Relaxed structures: V3Mo3Si2

In V3Mo3Si2, a fraction x of the V atoms was replaced by Nb. Every composition used one cell of 16 atoms with 6 of these sites, and the atoms and the lattice relaxed.

V3Mo3Si2 (R32), relaxed in r2SCAN+D3(BJ):
{"group": "R32", "cell": {"a": 6.718, "c": 8.228}, "sites": [["Mo", "9e", 0, 0.7506, 0.5], ["Si", "6c", 0, 0, 0.2431], ["V", "9d", 0, 0.2512, 0]]}

NbV2Mo3Si2 (C2), relaxed in r2SCAN:
{"group": "C2", "cell": {"a": 6.831, "b": 6.832, "c": 4.894, "beta": 90.04}, "sites": [["Mo", "2b", 0, 0.2503, 0.5], ["Mo", "4c", 0.1238, 0.6256, 0.7489], ["Nb", "2a", 0, 0.2512, 0], ["Si", "4c", 0.244, 0.9994, 0.7484], ["V", "4c", 0.1253, 0.8742, 0.2512]]}

NbV2Mo3Si2 (C2), relaxed in PBEsol:
{"group": "C2", "cell": {"a": 6.792, "b": 6.795, "c": 4.871, "beta": 90.02}, "sites": [["Mo", "2b", 0, 0.2503, 0.5], ["Mo", "4c", 0.1237, 0.6255, 0.7489], ["Nb", "2a", 0, 0.2514, 0], ["Si", "4c", 0.2441, 0.9994, 0.7481], ["V", "4c", 0.1255, 0.8742, 0.2511]]}

NbV2Mo3Si2 (C2), relaxed in r2SCAN+D3(BJ):
{"group": "C2", "cell": {"a": 6.797, "b": 6.798, "c": 4.869, "beta": 90.04}, "sites": [["Mo", "2b", 0, 0.2503, 0.5], ["Mo", "4c", 0.1238, 0.6256, 0.7489], ["Nb", "2a", 0, 0.2511, 0], ["Si", "4c", 0.244, 0.9994, 0.7484], ["V", "4c", 0.1253, 0.8743, 0.2511]]}

NbV2Mo3Si2 (C2), relaxed in HSE06:
{"group": "C2", "cell": {"a": 6.801, "b": 6.801, "c": 4.873, "beta": 90.07}, "sites": [["Mo", "2b", 0, 0.2504, 0.5], ["Mo", "4c", 0.1239, 0.6255, 0.7485], ["Nb", "2a", 0, 0.251, 0], ["Si", "4c", 0.2436, 0.9992, 0.7491], ["V", "4c", 0.1252, 0.8746, 0.251]]}

Nb3V3Mo6Si4 (P1), relaxed in PBEsol:
16
Lattice="3.9792 5.6287 0.0283 -1.9492 5.6174 3.4596 1.9649 -5.5938 3.4302" pbc="T T T"
Mo 2.473 1.424 0.868
Mo 1.48 4.189 0.905
V 0.01 0.015 1.738
Mo 2.019 7.036 1.765
Nb 4.448 0.021 2.594
V 0.502 2.818 2.592
Nb 3.481 2.839 2.598
Nb -0.447 5.617 2.599
Si 1.946 0.759 3.436
Si 1.998 -3.497 3.471
Si 2.014 4.899 3.466
Si 2.025 9.144 3.466
Mo 0.512 -1.393 4.3
Mo -0.463 1.446 4.269
V 1.994 2.824 5.179
Mo 0.027 4.218 5.18

Nb3V3Mo6Si4 (P1), relaxed in r2SCAN+D3(BJ):
16
Lattice="3.9795 5.6311 0.0261 -1.9528 5.621 3.4588 1.9673 -5.5991 3.4316" pbc="T T T"
Mo 2.474 1.425 0.868
Mo 1.479 4.19 0.905
V 0.011 0.016 1.737
Mo 2.018 7.041 1.763
Nb 4.449 0.017 2.593
V 0.502 2.817 2.591
Nb 3.479 2.839 2.598
Nb -0.452 5.62 2.599
Si 1.946 0.76 3.436
Si 1.999 -3.503 3.472
Si 2.012 4.899 3.463
Si 2.023 9.149 3.464
Mo 0.512 -1.394 4.3
Mo -0.463 1.446 4.27
V 1.993 2.824 5.178
Mo 0.024 4.219 5.179

Nb3V3Mo6Si4 (P1), relaxed in HSE06:
16
Lattice="3.9825 5.638 0.0271 -1.9523 5.627 3.4611 1.9672 -5.6042 3.4325" pbc="T T T"
Mo 2.476 1.428 0.868
Mo 1.477 4.19 0.908
V 0.012 0.017 1.737
Mo 2.02 7.05 1.766
Nb 4.452 0.017 2.594
V 0.505 2.82 2.592
Nb 3.48 2.845 2.6
Nb -0.45 5.625 2.6
Si 1.949 0.767 3.439
Si 1.998 -3.51 3.473
Si 2.013 4.901 3.466
Si 2.027 9.164 3.468
Mo 0.513 -1.394 4.302
Mo -0.462 1.449 4.269
V 1.995 2.829 5.179
Mo 0.026 4.225 5.184

Nb5VMo6Si4 (C2), relaxed in PBEsol:
{"group": "C2", "cell": {"a": 12.036, "b": 6.978, "c": 6.982, "beta": 125.41}, "sites": [["Mo", "4c", 0.1251, 0.623, 0.2482], ["Mo", "4c", 0.1255, 0.1257, 0.7512], ["Mo", "4c", 0.245, 0.2511, 0.2448], ["Nb", "2b", 0, 0.7513, 0.5], ["Nb", "4c", 0.1256, 0.3733, 0.4983], ["Nb", "4c", 0.126, 0.8758, 0.001], ["Si", "4c", 0.1233, 0.4974, 0.8767], ["Si", "4c", 0.1236, 0.0026, 0.3715], ["V", "2a", 0, 0.2508, 0]]}

Nb5VMo6Si4 (C2), relaxed in r2SCAN+D3(BJ):
{"group": "C2", "cell": {"a": 12.046, "b": 6.981, "c": 6.988, "beta": 125.39}, "sites": [["Mo", "4c", 0.1251, 0.623, 0.2481], ["Mo", "4c", 0.1255, 0.1257, 0.7512], ["Mo", "4c", 0.2449, 0.251, 0.2446], ["Nb", "2b", 0, 0.7514, 0.5], ["Nb", "4c", 0.1255, 0.3733, 0.4981], ["Nb", "4c", 0.1259, 0.8759, 0.0009], ["Si", "4c", 0.1232, 0.4974, 0.8763], ["Si", "4c", 0.1235, 0.0026, 0.371], ["V", "2a", 0, 0.2509, 0]]}

Nb5VMo6Si4 (C2), relaxed in HSE06:
{"group": "C2", "cell": {"a": 12.051, "b": 6.985, "c": 6.996, "beta": 125.38}, "sites": [["Mo", "4c", 0.1251, 0.623, 0.248], ["Mo", "4c", 0.1255, 0.1256, 0.751], ["Mo", "4c", 0.2445, 0.2513, 0.2439], ["Nb", "2b", 0, 0.7516, 0.5], ["Nb", "4c", 0.1255, 0.373, 0.4979], ["Nb", "4c", 0.1259, 0.8758, 0.0008], ["Si", "4c", 0.123, 0.4975, 0.8752], ["Si", "4c", 0.1232, 0.0026, 0.37], ["V", "2a", 0, 0.2509, 0]]}

Nb3Mo3Si2 (R32), relaxed in r2SCAN:
{"group": "R32", "cell": {"a": 7.047, "c": 8.646}, "sites": [["Mo", "9e", 0, 0.7512, 0.5], ["Nb", "9d", 0, 0.2516, 0], ["Si", "6c", 0, 0, 0.2498]]}

Nb3Mo3Si2 (R32), relaxed in PBEsol:
{"group": "R32", "cell": {"a": 7.006, "c": 8.59}, "sites": [["Mo", "9e", 0, 0.7511, 0.5], ["Nb", "9d", 0, 0.2515, 0], ["Si", "6c", 0, 0, 0.2503]]}

Nb3Mo3Si2 (R32), relaxed in r2SCAN+D3(BJ):
{"group": "R32", "cell": {"a": 7.013, "c": 8.602}, "sites": [["Mo", "9e", 0, 0.7511, 0.5], ["Nb", "9d", 0, 0.2516, 0], ["Si", "6c", 0, 0, 0.2499]]}

Nb3Mo3Si2 (R32), relaxed in HSE06:
{"group": "R32", "cell": {"a": 7.016, "c": 8.615}, "sites": [["Mo", "9e", 0, 0.7513, 0.5], ["Nb", "9d", 0, 0.2518, 0], ["Si", "6c", 0, 0, 0.2491]]}
